Relaxed structures: CaMg2Bi2

In CaMg2Bi2, every Ca atom was replaced by Sr, Cd or Ba. Each began in the structure of CaMg2Bi2, and the atoms and the lattice relaxed within its symmetry.

SrMg2Bi2 (P-3m1), relaxed in r2SCAN+D3(BJ) (VASP):
{"group": "P-3m1", "cell": {"a": 4.79, "c": 7.943}, "sites": [["Bi", "2d", "1/3", "2/3", 0.2534], ["Mg", "2d", "1/3", "2/3", 0.6254], ["Sr", "1a", 0, 0, 0]]}

SrMg2Bi2 (P-3m1), relaxed in LDA (SIESTA):
{"group": "P-3m1", "cell": {"a": 4.761, "c": 7.786}, "sites": [["Bi", "2d", "1/3", "2/3", 0.2477], ["Mg", "2d", "1/3", "2/3", 0.627], ["Sr", "1a", 0, 0, 0]]}

CdMg2Bi2 (P-3m1), unstable to distortion according to a learned potential, relaxed in r2SCAN (VASP):
{"group": "P-3m1", "cell": {"a": 4.706, "c": 7.493}, "sites": [["Bi", "2d", "1/3", "2/3", 0.2276], ["Cd", "1a", 0, 0, 0], ["Mg", "2d", "1/3", "2/3", 0.6279]]}

CdMg2Bi2 (P-3m1), unstable to distortion according to a learned potential, relaxed in r2SCAN+D3(BJ) (VASP):
{"group": "P-3m1", "cell": {"a": 4.679, "c": 7.454}, "sites": [["Bi", "2d", "1/3", "2/3", 0.2256], ["Cd", "1a", 0, 0, 0], ["Mg", "2d", "1/3", "2/3", 0.6268]]}

CdMg2Bi2 (P-3m1), unstable to distortion according to a learned potential, relaxed in LDA (SIESTA):
{"group": "P-3m1", "cell": {"a": 4.651, "c": 7.378}, "sites": [["Bi", "2d", "1/3", "2/3", 0.218], ["Cd", "1a", 0, 0, 0], ["Mg", "2d", "1/3", "2/3", 0.6259]]}

BaMg2Bi2 (P-3m1), relaxed in r2SCAN+D3(BJ) (VASP):
{"group": "P-3m1", "cell": {"a": 4.856, "c": 8.254}, "sites": [["Ba", "1a", 0, 0, 0], ["Bi", "2d", "1/3", "2/3", 0.2644], ["Mg", "2d", "1/3", "2/3", 0.6218]]}

SrMg2Bi2 (P-3m1), held on the lattice of CaMg2Bi2, relaxed in r2SCAN (VASP):
{"group": "P-3m1", "cell": {"a": 4.745, "c": 7.703}, "sites": [["Bi", "2d", "1/3", "2/3", 0.2515], ["Mg", "2d", "1/3", "2/3", 0.6278], ["Sr", "1a", 0, 0, 0]]}

SrMg2Bi2 (P-3m1), held on the lattice of CaMg2Bi2, relaxed in r2SCAN+D3(BJ) (VASP):
{"group": "P-3m1", "cell": {"a": 4.728, "c": 7.652}, "sites": [["Bi", "2d", "1/3", "2/3", 0.2495], ["Mg", "2d", "1/3", "2/3", 0.6279], ["Sr", "1a", 0, 0, 0]]}

SrMg2Bi2 (P-3m1), held on the lattice of CaMg2Bi2, relaxed in LDA (SIESTA):
{"group": "P-3m1", "cell": {"a": 4.701, "c": 7.502}, "sites": [["Bi", "2d", "1/3", "2/3", 0.2437], ["Mg", "2d", "1/3", "2/3", 0.6292], ["Sr", "1a", 0, 0, 0]]}
